Relaxed structures: HfTe2

In HfTe2, one Hf atom in 9 was replaced by Mg, Ru or Pt. All runs used one cell of 27 atoms, in which the atoms and the lattice relaxed.

HfTe2 (P-3m1), relaxed in r2SCAN+rVV10:
{"group": "P-3m1", "cell": {"a": 3.974, "c": 6.76}, "sites": [["Hf", "1a", 0, 0, 0], ["Te", "2d", "1/3", "2/3", 0.7419]]}

Mg substituting for Hf in HfTe2 (P-3m1), 1 in 9, relaxed in r2SCAN+rVV10:
{"group": "R-3m", "cell": {"a": 11.932, "c": 20.115}, "sites": [["Hf", "6c", 0, 0, 0.3328], ["Hf", "18f", 0, 0.3302, 0], ["Mg", "3a", 0, 0, 0], ["Te", "18h", 0.1062, 0.5531, 0.5797], ["Te", "18h", 0.1109, 0.2218, 0.5797], ["Te", "18h", 0.1111, 0.2222, 0.2472]]}

Mg substituting for Hf in HfTe2 (P-3m1), 1 in 9, relaxed in rVV10:
{"group": "R-3m", "cell": {"a": 12.079, "c": 20.114}, "sites": [["Hf", "6c", 0, 0, 0.3326], ["Hf", "18f", 0, 0.3303, 0], ["Mg", "3a", 0, 0, 0], ["Te", "18h", 0.1064, 0.5532, 0.5786], ["Te", "18h", 0.1109, 0.2218, 0.5785], ["Te", "18h", 0.1111, 0.2222, 0.246]]}

Ru substituting for Hf in HfTe2 (P-3m1), 1 in 9, relaxed in r2SCAN+rVV10:
{"group": "R-3m", "cell": {"a": 11.727, "c": 20.31}, "sites": [["Hf", "6c", 0, 0, 0.3319], ["Hf", "18f", 0, 0.3255, 0], ["Ru", "3a", 0, 0, 0], ["Te", "18h", 0.1052, 0.2105, 0.9142], ["Te", "18h", 0.109, 0.5545, 0.9141], ["Te", "18h", 0.1108, 0.5554, 0.2461]]}

Ru substituting for Hf in HfTe2 (P-3m1), 1 in 9, relaxed in rVV10:
{"group": "R-3m", "cell": {"a": 11.878, "c": 20.281}, "sites": [["Hf", "6c", 0, 0, 0.3319], ["Hf", "18f", 0, 0.3247, 0], ["Ru", "3a", 0, 0, 0], ["Te", "18h", 0.1056, 0.2113, 0.9123], ["Te", "18h", 0.1089, 0.5544, 0.913], ["Te", "18h", 0.1107, 0.5554, 0.2448]]}

Pt substituting for Hf in HfTe2 (P-3m1), 1 in 9, relaxed in r2SCAN+rVV10:
{"group": "R-3m", "cell": {"a": 11.885, "c": 20.33}, "sites": [["Hf", "6c", 0, 0, 0.3334], ["Hf", "18f", 0, 0.3346, 0], ["Pt", "3a", 0, 0, 0], ["Te", "18h", 0.1063, 0.2125, 0.9184], ["Te", "18h", 0.1107, 0.2215, 0.2465], ["Te", "18h", 0.1109, 0.2219, 0.5806]]}

Pt substituting for Hf in HfTe2 (P-3m1), 1 in 9, relaxed in rVV10:
{"group": "R-3m", "cell": {"a": 12.015, "c": 20.249}, "sites": [["Hf", "6c", 0, 0, 0.3337], ["Hf", "18f", 0, 0.3351, 0], ["Pt", "3a", 0, 0, 0], ["Te", "18h", 0.1075, 0.2149, 0.9163], ["Te", "18h", 0.1105, 0.2211, 0.2447], ["Te", "18h", 0.111, 0.222, 0.5788]]}
